Cr2SnGe3 (Amm2)

This crystal was derived from CrSi2 (I4/mmm) by replacing Si by Sn, then replacing 75% of the Sn by Ge in an ordered pattern.

Method
The DFT code relaxed the cell in r2SCAN, with the DFT code's soft PAW datasets, plane waves to 500 eV, Gaussian smearing of 0.1 eV. A copy was also relaxed with the hybrid HSE06, PBEsol and the machine-learned potential PET-OMat-S.

Computing times, on virtual CPUs of a shared AMD EPYC server
Method | k-points | One run
r2SCAN | 7×8×8 | 69 s on 1 CPU
PBEsol | 7×8×8 | 47 s on 1 CPU
HSE06 | 6×7×7 | 81 s on 4 CPUs
PET-OMat-S | n/a | under 1 s on 1 CPU
One run is the wall time to compute the 6-atom cell from scratch, at fixed geometry with those k-points, plus any analysis of its bands, orbitals and charges, which differs between methods.

The properties listed below are for a state with no moment on Cr. The density of states is a broadened average over interpolated bands, and can be 20% or more from the value at the Fermi level itself.

Structure
The crystal is orthorhombic (Amm2). Its primitive cell in extended XYZ format, in Å:
6
Lattice="-3.2634 3.2634 0 -3.277 -3.277 0 -1.6385 -1.6385 4.1881" pbc="T T T"
Ge -3.277 -3.277 2.892
Ge -3.27 -0.007 2.957
Ge -4.909 -1.645 1.335
Sn -1.639 -1.639 1.364
Cr -1.639 -1.639 4.132
Cr -4.909 -1.645 4.073

Properties
Property | r2SCAN | HSE06 | PBEsol | PET-OMat-S
Band gap (eV) | 0.03 | 0.53 | 0.00 | n/a
Formation energy (eV/atom) | 0.352 | 0.543 | 0.107 | 0.189
Volume per atom (Å³) | 14.93 | 14.66 | 14.74 | 15.33
Bulk modulus (GPa) | n/a | 148 | 142 | 140
Density of states within 0.4 eV of E_F (states/eV per atom) | n/a | n/a | 0.44 | n/a
Shear modulus (GPa) | n/a | 106 | 95 | 75
Debye temperature from elasticity (K) | n/a | 481 | 456 | 410

The r2SCAN gap is so narrow that the bands may be crossed or inverted.

Stability
At 0 K, r2SCAN finds no imaginary vibration at the zone centre. In r2SCAN it is unstable against its elements.